Relaxed structures: Sr2SnO4

In Sr2SnO4, one O atom in 16 (site 1 of 3) was replaced by P, S or Se. All runs used one cell of 28 atoms, in which the atoms and the lattice relaxed.

Sr2SnO4 (P42/ncm), relaxed in r2SCAN (our DFT code):
{"group": "P4_2/ncm", "origin": 2, "cell": {"a": 5.773, "c": 12.502}, "sites": [["O", "4a", 0.25, 0.75, 0], ["O", "4e", 0.25, 0.25, 0.0248], ["O", "8i", 0.0365, 0.0365, 0.8372], ["Sn", "4d", 0, 0, 0], ["Sr", "8i", 0.0117, 0.0117, 0.3532]]}

Sr2SnO4 (P42/ncm), relaxed in SOGGA11 (VASP):
{"group": "P4_2/ncm", "origin": 2, "cell": {"a": 5.934, "c": 12.561}, "sites": [["O", "4a", 0.25, 0.75, 0], ["O", "4e", 0.25, 0.25, 0.0302], ["O", "8i", 0.0453, 0.0453, 0.8394], ["Sn", "4d", 0, 0, 0], ["Sr", "8i", 0.0225, 0.0225, 0.3566]]}

P substituting for O (site 1 of 3) in Sr2SnO4 (P42/ncm), 1 in 16, spin-polarized, relaxed in r2SCAN (our DFT code):
28
Lattice="5.9954 0.0084 0 0.0084 5.9954 0 0 0 12.354" pbc="T T T"
P 1.501 1.501 0.842
Sr 5.731 3.274 1.987
O 3.379 3.379 2.019
O 5.627 5.627 2.019
Sr 3.274 5.731 1.987
O 2.712 0.289 4.217
O 0.289 2.712 4.217
Sr 0.155 0.155 4.385
Sr 2.847 2.847 4.385
O 4.503 4.503 5.782
O 4.499 1.505 6.173
Sn 5.992 3.013 6.191
O 1.505 4.499 6.173
Sn 3.013 5.992 6.191
O 1.501 1.501 6.549
Sr 3.119 3.119 7.926
Sr 5.887 5.887 7.926
O 5.708 3.298 8.169
O 3.298 5.708 8.169
O 0.269 0.269 10.254
O 2.733 2.733 10.254
Sr 2.861 0.14 10.49
Sr 0.14 2.861 10.49
O 4.503 4.503 11.841
O 4.499 1.505 12.259
Sn 3.086 3.086 12.255
O 1.505 4.499 12.259
Sn 5.92 5.92 12.255

P substituting for O (site 1 of 3) in Sr2SnO4 (P42/ncm), 1 in 16, spin-polarized, relaxed in PBEsol (our DFT code):
28
Lattice="5.997 -0.0223 0 -0.0223 5.997 0 0 0 12.2114" pbc="T T T"
P 1.494 1.494 0.935
Sr 5.699 3.263 1.947
Sr 3.263 5.699 1.947
O 3.35 3.35 2.005
O 5.612 5.612 2.005
O 2.692 0.295 4.148
O 0.295 2.692 4.148
Sr 0.174 0.174 4.333
Sr 2.813 2.813 4.333
O 4.481 4.481 5.672
O 4.492 1.483 6.104
Sn 5.975 2.987 6.119
O 1.483 4.492 6.104
Sn 2.987 5.975 6.119
O 1.494 1.494 6.5
Sr 3.114 3.114 7.83
Sr 5.848 5.848 7.83
O 5.664 3.298 8.093
O 3.298 5.664 8.093
O 0.309 0.309 10.117
O 2.678 2.678 10.117
Sr 2.851 0.137 10.383
Sr 0.137 2.851 10.383
O 4.481 4.481 11.675
O 4.492 1.483 12.121
Sn 3.055 3.055 12.102
O 1.483 4.492 12.121
Sn 5.907 5.907 12.102

P substituting for O (site 1 of 3) in Sr2SnO4 (P42/ncm), 1 in 16, spin-polarized, relaxed in SOGGA11 (VASP) (doubtful):
28
Lattice="6.1444 0.0293 0 0.0293 6.1444 0 0 0 12.4666" pbc="T T T"
P 1.543 1.543 0.794
Sr 5.871 3.39 1.959
O 3.482 3.482 1.98
O 5.779 5.779 1.98
Sr 3.39 5.871 1.959
O 2.771 0.316 4.274
O 0.316 2.771 4.274
Sr 0.233 0.233 4.464
Sr 2.854 2.854 4.464
O 4.63 4.63 5.828
O 4.616 1.558 6.231
O 1.558 4.616 6.231
Sn 6.149 3.112 6.252
Sn 3.112 6.149 6.252
O 1.543 1.543 6.618
Sr 3.267 3.267 7.977
Sr 5.994 5.994 7.977
O 5.852 3.408 8.229
O 3.408 5.852 8.229
O 0.281 0.281 10.375
O 2.806 2.806 10.375
Sr 2.877 0.21 10.644
Sr 0.21 2.877 10.644
O 4.63 4.63 11.919
O 4.616 1.558 12.401
Sn 3.187 3.187 12.367
O 1.558 4.616 12.401
Sn 6.074 6.074 12.367

P substituting for O (site 1 of 3) in Sr2SnO4 (P42/ncm), 1 in 16, spin-polarized, relaxed in HSE06 (our DFT code):
28
Lattice="5.9979 0.0098 0 0.0098 5.9979 0 0 0 12.2984" pbc="T T T"
P 1.502 1.502 0.84
Sr 5.732 3.28 1.983
O 3.39 3.39 2.004
O 5.622 5.622 2.004
Sr 3.28 5.732 1.983
O 2.703 0.3 4.202
O 0.3 2.703 4.202
Sr 0.165 0.165 4.365
Sr 2.839 2.839 4.365
O 4.506 4.506 5.746
O 4.501 1.507 6.146
O 1.507 4.501 6.146
Sn 5.996 3.016 6.165
Sn 3.016 5.996 6.165
O 1.502 1.502 6.533
Sr 3.131 3.131 7.894
Sr 5.881 5.881 7.894
O 5.701 3.311 8.13
O 3.311 5.701 8.13
O 0.28 0.28 10.21
O 2.724 2.724 10.21
Sr 2.851 0.153 10.441
Sr 0.153 2.851 10.441
O 4.506 4.506 11.772
O 4.501 1.507 12.203
Sn 3.092 3.092 12.198
O 1.507 4.501 12.203
Sn 5.919 5.919 12.198

S substituting for O (site 1 of 3) in Sr2SnO4 (P42/ncm), 1 in 16, relaxed in r2SCAN (our DFT code):
28
Lattice="5.9884 0.0539 0 0.0539 5.9884 0 0 0 12.2856" pbc="T T T"
S 1.511 1.511 0.702
Sr 5.783 3.281 1.939
Sr 3.281 5.783 1.939
O 3.384 3.384 1.99
O 5.679 5.679 1.99
O 2.7 0.321 4.184
O 0.321 2.7 4.184
Sr 0.142 0.142 4.364
Sr 2.879 2.879 4.364
O 4.532 4.532 5.733
O 4.505 1.538 6.138
O 1.538 4.505 6.138
Sn 6.011 3.052 6.159
Sn 3.052 6.011 6.159
O 1.511 1.511 6.54
Sr 3.14 3.14 7.906
Sr 5.924 5.924 7.906
O 5.722 3.342 8.135
O 3.342 5.722 8.135
O 0.281 0.281 10.23
O 2.74 2.74 10.23
Sr 2.858 0.163 10.467
Sr 0.163 2.858 10.467
O 4.532 4.532 11.784
O 4.505 1.538 12.184
Sn 3.115 3.115 12.208
O 1.538 4.505 12.184
Sn 5.949 5.949 12.208

S substituting for O (site 1 of 3) in Sr2SnO4 (P42/ncm), 1 in 16, relaxed in PBEsol (our DFT code):
28
Lattice="5.9936 0.0399 0 0.0399 5.9936 0 0 0 12.1464" pbc="T T T"
S 1.508 1.508 0.753
Sr 5.769 3.281 1.915
Sr 3.281 5.769 1.915
O 3.39 3.39 1.982
O 5.661 5.661 1.982
O 2.677 0.34 4.122
O 0.34 2.677 4.122
Sr 0.156 0.156 4.314
Sr 2.86 2.86 4.314
O 4.525 4.525 5.622
O 4.505 1.528 6.069
Sn 6.009 3.042 6.091
O 1.528 4.505 6.069
Sn 3.042 6.009 6.091
O 1.508 1.508 6.506
Sr 3.147 3.147 7.815
Sr 5.903 5.903 7.815
O 5.691 3.36 8.06
O 3.36 5.691 8.06
O 0.314 0.314 10.099
O 2.703 2.703 10.099
Sr 2.845 0.171 10.355
Sr 0.171 2.845 10.355
O 4.525 4.525 11.605
O 4.505 1.528 12.041
O 1.528 4.505 12.041
Sn 3.106 3.106 12.065
Sn 5.944 5.944 12.065

S substituting for O (site 1 of 3) in Sr2SnO4 (P42/ncm), 1 in 16, relaxed in SOGGA11 (VASP):
28
Lattice="6.133 0.0725 0 0.0725 6.133 0 0 0 12.4332" pbc="T T T"
S 1.551 1.551 0.678
Sr 5.912 3.396 1.913
Sr 3.396 5.912 1.913
O 3.5 3.5 1.958
O 5.808 5.808 1.958
O 2.757 0.346 4.257
O 0.346 2.757 4.257
Sr 0.205 0.205 4.488
Sr 2.898 2.898 4.488
O 4.654 4.654 5.795
O 4.618 1.588 6.214
Sn 6.163 3.145 6.236
O 1.588 4.618 6.214
Sn 3.145 6.163 6.236
O 1.551 1.551 6.622
Sr 3.287 3.287 7.993
Sr 6.021 6.021 7.993
O 5.86 3.449 8.21
O 3.449 5.86 8.21
O 0.295 0.295 10.377
O 2.808 2.808 10.377
Sr 2.872 0.231 10.655
Sr 0.231 2.872 10.655
O 4.654 4.654 11.876
O 4.618 1.588 12.333
Sn 3.212 3.212 12.346
O 1.588 4.618 12.333
Sn 6.096 6.096 12.346

S substituting for O (site 1 of 3) in Sr2SnO4 (P42/ncm), 1 in 16, relaxed in HSE06 (our DFT code):
28
Lattice="5.9915 0.0528 0 0.0528 5.9915 0 0 0 12.2258" pbc="T T T"
S 1.511 1.511 0.716
Sr 5.78 3.287 1.932
Sr 3.287 5.78 1.932
O 3.392 3.392 1.973
O 5.674 5.674 1.973
O 2.692 0.33 4.168
O 0.33 2.692 4.168
Sr 0.153 0.153 4.343
Sr 2.869 2.869 4.343
O 4.533 4.533 5.696
O 4.507 1.537 6.109
Sn 6.014 3.053 6.131
O 1.537 4.507 6.109
Sn 3.053 6.014 6.131
O 1.511 1.511 6.518
Sr 3.15 3.15 7.87
Sr 5.916 5.916 7.87
O 5.714 3.353 8.093
O 3.353 5.714 8.093
O 0.294 0.294 10.182
O 2.729 2.729 10.182
Sr 2.849 0.174 10.418
Sr 0.174 2.849 10.418
O 4.533 4.533 11.714
O 4.507 1.537 12.12
Sn 3.116 3.116 12.146
O 1.537 4.507 12.12
Sn 5.95 5.95 12.146

Se substituting for O (site 1 of 3) in Sr2SnO4 (P42/ncm), 1 in 16, relaxed in r2SCAN (our DFT code):
28
Lattice="6.0478 0.0453 0 0.0453 6.0478 0 0 0 12.2373" pbc="T T T"
Se 1.523 1.523 0.839
O 3.424 3.424 1.979
Sr 5.786 3.354 1.975
O 5.716 5.716 1.979
Sr 3.354 5.786 1.975
O 2.714 0.332 4.181
O 0.332 2.714 4.181
Sr 0.169 0.169 4.353
Sr 2.877 2.877 4.353
O 4.57 4.57 5.69
O 4.547 1.546 6.117
Sn 6.063 3.077 6.141
O 1.546 4.547 6.117
Sn 3.077 6.063 6.141
O 1.523 1.523 6.525
Sr 3.175 3.175 7.863
Sr 5.965 5.965 7.863
O 5.755 3.385 8.103
O 3.385 5.755 8.103
O 0.304 0.304 10.169
O 2.742 2.742 10.169
Sr 2.873 0.174 10.422
Sr 0.174 2.873 10.422
O 4.57 4.57 11.703
O 4.547 1.546 12.088
Sn 3.152 3.152 12.128
O 1.546 4.547 12.088
Sn 5.988 5.988 12.128

Se substituting for O (site 1 of 3) in Sr2SnO4 (P42/ncm), 1 in 16, relaxed in PBEsol (our DFT code):
28
Lattice="6.0489 0.0292 0 0.0292 6.0489 0 0 0 12.1104" pbc="T T T"
Se 1.52 1.52 0.888
Sr 5.768 3.349 1.953
O 3.421 3.421 1.977
O 5.696 5.696 1.977
Sr 3.349 5.768 1.953
O 2.693 0.346 4.122
O 0.346 2.693 4.122
Sr 0.182 0.182 4.308
Sr 2.858 2.858 4.308
O 4.559 4.559 5.591
O 4.544 1.534 6.054
Sn 6.055 3.062 6.079
O 1.534 4.544 6.054
Sn 3.062 6.055 6.079
O 1.52 1.52 6.49
Sr 3.178 3.178 7.779
Sr 5.939 5.939 7.779
O 5.722 3.395 8.036
O 3.395 5.722 8.036
O 0.333 0.333 10.048
O 2.706 2.706 10.048
Sr 2.861 0.178 10.319
Sr 0.178 2.861 10.319
O 4.559 4.559 11.548
O 4.544 1.534 11.955
Sn 3.139 3.139 11.997
O 1.534 4.544 11.955
Sn 5.978 5.978 11.997

Se substituting for O (site 1 of 3) in Sr2SnO4 (P42/ncm), 1 in 16, relaxed in SOGGA11 (VASP):
28
Lattice="6.1915 0.0717 0 0.0717 6.1915 0 0 0 12.4149" pbc="T T T"
Se 1.566 1.566 0.794
O 3.548 3.548 1.941
O 5.846 5.846 1.941
Sr 5.926 3.469 1.958
Sr 3.469 5.926 1.958
O 2.781 0.351 4.265
O 0.351 2.781 4.265
Sr 0.236 0.236 4.493
Sr 2.895 2.895 4.493
O 4.697 4.697 5.781
O 4.662 1.602 6.208
Sn 6.215 3.179 6.233
O 1.602 4.662 6.208
Sn 3.179 6.215 6.233
O 1.566 1.566 6.607
Sr 3.327 3.327 7.976
Sr 6.068 6.068 7.976
O 5.906 3.489 8.198
O 3.489 5.906 8.198
O 0.308 0.308 10.344
O 2.823 2.823 10.344
Sr 2.891 0.24 10.637
Sr 0.24 2.891 10.637
O 4.697 4.697 11.818
O 4.662 1.602 12.268
Sn 3.259 3.259 12.297
O 1.602 4.662 12.268
Sn 6.136 6.136 12.297

Se substituting for O (site 1 of 3) in Sr2SnO4 (P42/ncm), 1 in 16, relaxed in HSE06 (our DFT code):
28
Lattice="6.0493 0.0452 0 0.0452 6.0493 0 0 0 12.1865" pbc="T T T"
Se 1.524 1.524 0.845
O 3.431 3.431 1.962
Sr 5.784 3.358 1.971
O 5.711 5.711 1.962
Sr 3.358 5.784 1.971
O 2.709 0.338 4.168
O 0.338 2.709 4.168
Sr 0.18 0.18 4.336
Sr 2.867 2.867 4.336
O 4.571 4.571 5.662
O 4.548 1.546 6.093
Sn 6.064 3.078 6.118
O 1.546 4.548 6.093
Sn 3.078 6.064 6.118
O 1.524 1.524 6.504
Sr 3.185 3.185 7.834
Sr 5.957 5.957 7.834
O 5.749 3.393 8.067
O 3.393 5.749 8.067
O 0.313 0.313 10.129
O 2.734 2.734 10.129
Sr 2.864 0.184 10.38
Sr 0.184 2.864 10.38
O 4.571 4.571 11.645
O 4.548 1.546 12.032
O 1.546 4.548 12.032
Sn 3.154 3.154 12.074
Sn 5.987 5.987 12.074
